Relaxed structures: Ba6Ni5O15

In Ba6Ni5O15, one Ni atom in 5 (site 2 of 3) was replaced by Co or Pd. All runs used one cell of 26 atoms, in which the atoms and the lattice relaxed.

Co substituting for Ni (site 2 of 3) in Ba6Ni5O15 (R32), 1 in 5, spin-polarized, relaxed in r2SCAN (VASP):
{"group": "R3", "cell": {"a": 9.934, "c": 12.709}, "sites": [["Ba", "9b", 0.001, 0.6475, 0.9991], ["Ba", "9b", 0.0026, 0.3345, 0.8328], ["Co", "3a", 0, 0, 0.2094], ["Ni", "3a", 0, 0, 0.0048], ["Ni", "3a", 0, 0, 0.4049], ["Ni", "3a", 0, 0, 0.5959], ["Ni", "3a", 0, 0, 0.7914], ["O", "9b", 0.0001, 0.8558, 0.5006], ["O", "9b", 0.0071, 0.1497, 0.688], ["O", "9b", 0.0088, 0.8584, 0.119], ["O", "9b", 0.1504, 0.0072, 0.313], ["O", "9b", 0.1512, 0.142, 0.8787]]}

Co substituting for Ni (site 2 of 3) in Ba6Ni5O15 (R32), 1 in 5, spin-polarized, relaxed in PBEsol (VASP):
{"group": "R3", "cell": {"a": 9.807, "c": 12.691}, "sites": [["Ba", "9b", 0.001, 0.6484, 0.9991], ["Ba", "9b", 0.0037, 0.3354, 0.8324], ["Co", "3a", 0, 0, 0.2099], ["Ni", "3a", 0, 0, 0.0032], ["Ni", "3a", 0, 0, 0.4052], ["Ni", "3a", 0, 0, 0.5959], ["Ni", "3a", 0, 0, 0.7912], ["O", "9b", 0.0001, 0.8538, 0.5007], ["O", "9b", 0.0053, 0.8561, 0.1191], ["O", "9b", 0.0064, 0.1507, 0.6885], ["O", "9b", 0.1505, 0.1443, 0.8796], ["O", "9b", 0.1513, 0.0066, 0.312]]}

Pd substituting for Ni (site 2 of 3) in Ba6Ni5O15 (R32), 1 in 5, spin-polarized, relaxed in r2SCAN (VASP):
{"group": "R3", "cell": {"a": 9.955, "c": 12.941}, "sites": [["Ba", "9b", 0.0012, 0.336, 0.4997], ["Ba", "9b", 0.0186, 0.6849, 0.332], ["Ni", "3a", 0, 0, 0.4101], ["Ni", "3a", 0, 0, 0.5971], ["Ni", "3a", 0, 0, 0.7884], ["Ni", "3a", 0, 0, 0.99], ["O", "9b", 0.0007, 0.8569, 0.5028], ["O", "9b", 0.0072, 0.1494, 0.6875], ["O", "9b", 0.0135, 0.8536, 0.1168], ["O", "9b", 0.153, 0.1411, 0.8747], ["O", "9b", 0.1552, 0.008, 0.321], ["Pd", "3a", 0, 0, 0.2108]]}

Pd substituting for Ni (site 2 of 3) in Ba6Ni5O15 (R32), 1 in 5, spin-polarized, relaxed in PBEsol (VASP):
{"group": "R3", "cell": {"a": 9.827, "c": 12.918}, "sites": [["Ba", "9b", 0.0014, 0.3316, 0.8329], ["Ba", "9b", 0.0177, 0.6838, 0.3316], ["Ni", "3a", 0, 0, 0.41], ["Ni", "3a", 0, 0, 0.5971], ["Ni", "3a", 0, 0, 0.7883], ["Ni", "3a", 0, 0, 0.9922], ["O", "9b", 0.0006, 0.8547, 0.5027], ["O", "9b", 0.0064, 0.1507, 0.6882], ["O", "9b", 0.0101, 0.8523, 0.1156], ["O", "9b", 0.152, 0.1431, 0.8761], ["O", "9b", 0.1561, 0.0073, 0.3199], ["Pd", "3a", 0, 0, 0.2111]]}
